Crystal record: Ir21B6Sn2 (Fm-3m)

Ir21B6Sn2 was built from Co21B6Sn2 (Fm-3m) by replacing Co by Ir.

Structure relaxed by r2SCAN in the program VASP. Relaxed separately: the machine-learned potential MACE-MPA-0.

Computing times, on virtual CPUs of a shared Intel Xeon server
Method | k-points | One run
r2SCAN (VASP) | 5×5×5 | 3.2 min on 16 CPUs
MGGAC (VASP) | 5×5×5 | 5.1 min on 12 CPUs
MACE-MPA-0 | n/a | under 1 s on 1 CPU
One run is the wall time to compute the 29-atom cell from scratch, at fixed geometry with those k-points, plus any analysis of its bands, orbitals and charges, which differs between methods.

The density of states is a broadened average over interpolated bands, and can be 20% or more from the value at the Fermi level itself.

{"space_group": "Fm-3m (No. 225)", "abc_angstrom": [11.496, 11.496, 11.496], "angles": [90, 90, 90], "sites": [["B", "24e", 0, 0, 0.2799], ["Ir", "4a", 0, 0, 0], ["Ir", "32f", 0.1187, 0.1187, 0.3813], ["Ir", "48h", 0, 0.1666, 0.1666], ["Sn", "8c", 0.25, 0.25, 0.25]]}

Property | Method and value
Formation energy (eV/atom) | r2SCAN gives −0.078, MACE-MPA-0 gives −0.046
Volume per atom (Å³) | r2SCAN gives 13.10, MACE-MPA-0 gives 13.08
Bulk modulus (GPa) | MACE-MPA-0 gives 315
Density of states within 0.4 eV of E_F (states/eV per atom) | r2SCAN gives 0.63

It has no band gap in r2SCAN, and the states at the Fermi level are mainly Ir d.

At 0 K, MACE-MPA-0 finds a vibration that is very soft or unstable.